Relaxed structures: RuGa

In RuGa, every Ru atom was replaced by Co or Ni. Each began in the structure of RuGa, and the atoms and the lattice relaxed within its symmetry.

RuGa (Pm-3m), relaxed in PW91 (VASP):
{"group": "Pm-3m", "cell": {"a": 3.032}, "sites": [["Ga", "1a", 0, 0, 0], ["Ru", "1b", 0.5, 0.5, 0.5]]}

CoGa (Pm-3m), spin-polarized, relaxed in PBE (Quantum ESPRESSO):
{"group": "Pm-3m", "cell": {"a": 2.883}, "sites": [["Co", "1b", 0.5, 0.5, 0.5], ["Ga", "1a", 0, 0, 0]]}

CoGa (Pm-3m), spin-polarized, relaxed in r2SCAN (GPAW):
{"group": "Pm-3m", "cell": {"a": 2.859}, "sites": [["Co", "1b", 0.5, 0.5, 0.5], ["Ga", "1a", 0, 0, 0]]}

NiGa (Pm-3m), relaxed in PW91 (VASP):
{"group": "Pm-3m", "cell": {"a": 2.92}, "sites": [["Ga", "1a", 0, 0, 0], ["Ni", "1b", 0.5, 0.5, 0.5]]}

CoGa (Pm-3m), held on the lattice of RuGa, spin-polarized, relaxed in PBE (Quantum ESPRESSO):
{"group": "Pm-3m", "cell": {"a": 3.03}, "sites": [["Co", "1b", 0.5, 0.5, 0.5], ["Ga", "1a", 0, 0, 0]]}

CoGa (Pm-3m), held on the lattice of RuGa, spin-polarized, relaxed in r2SCAN (GPAW):
{"group": "Pm-3m", "cell": {"a": 3.001}, "sites": [["Co", "1b", 0.5, 0.5, 0.5], ["Ga", "1a", 0, 0, 0]]}
